Pb3HgSSe3 (Cm)

Pb3HgSSe3 was modelled from Pb3CdSSe3 (Cm; itself made from PbSe by substitution) by replacing Cd by Hg.

The geometry is from HSE06 (our DFT code, 420 eV cutoff) under symmetry constraints. Single-point runs followed with rSCAN (VASP). Values from r2SCAN (our DFT code) and the machine-learned potential MACE-MPA-0 follow a separate relaxation.

Computing times, on virtual CPUs of a shared AMD EPYC server
Method | k-points | One run
HSE06 (our DFT code) | 4×4×2 | 93 s on 2 CPUs
r2SCAN (our DFT code) | 6×6×3 | 2.3 min on 1 CPU
rSCAN (VASP) | 6×6×3 | not given
HISS (our DFT code) | 4×4×2 | 1.9 min on 2 CPUs
MACE-MPA-0 | n/a | under 1 s on 1 CPU
One run is the wall time to compute the 8-atom cell from scratch, at fixed geometry with those k-points, plus any analysis of its bands, orbitals and charges, which differs between methods. Semilocal runs correct the energies, forces and stresses of HSE06 (our DFT code) and HISS (our DFT code) for a coarse k-mesh, and a single run's time leaves them out.

Spin-orbit coupling is left out of the properties listed below, though the crystal holds Hg and Pb. The formation energy's elemental references include the S8 molecule. The HSE06 k-mesh is coarse, which can put its gap about 0.05 eV off.

Property | Method and value
Band gap (eV) | HSE06 gives 1.08, r2SCAN gives 0.72, rSCAN gives 0.76
Formation energy (eV/atom) | HSE06 gives −0.492, r2SCAN gives −0.551, MACE-MPA-0 gives −0.456
Volume per atom (Å³) | HSE06 gives 29.55, r2SCAN gives 29.27, MACE-MPA-0 gives 30.70
Bulk modulus (GPa) | HSE06 gives 24, r2SCAN gives 28, MACE-MPA-0 gives 22
Harmonic-mean electron mass (m_e) | r2SCAN gives 0.245
Harmonic-mean hole mass (m_e) | r2SCAN gives 0.33

In HSE06 the gap is indirect. Local-orbital LDA in the program CP2K disagrees on the volume per atom, giving 26.24 Å³.

At 0 K, PBEsol in our DFT code finds no imaginary vibration at the zone centre.

data_Pb3HgSSe3
_symmetry_space_group_name_H-M 'Cm'
_symmetry_Int_Tables_number 8
_cell_length_a 15.52
_cell_length_b 4.397
_cell_length_c 7.136
_cell_angle_alpha 90
_cell_angle_beta 103.83
_cell_angle_gamma 90
loop_
_atom_site_label
_atom_site_fract_x
_atom_site_fract_y
_atom_site_fract_z
S1 0.4061 0 0.0971
Se1 0.8502 0 0.5763
Se2 0.6512 0 0.921
Se3 0.1045 0 0.3954
Hg1 0.7391 0 0.2613
Pb1 0.0052 0 0.006
Pb2 0.4886 0 0.476
Pb3 0.2551 0 0.7669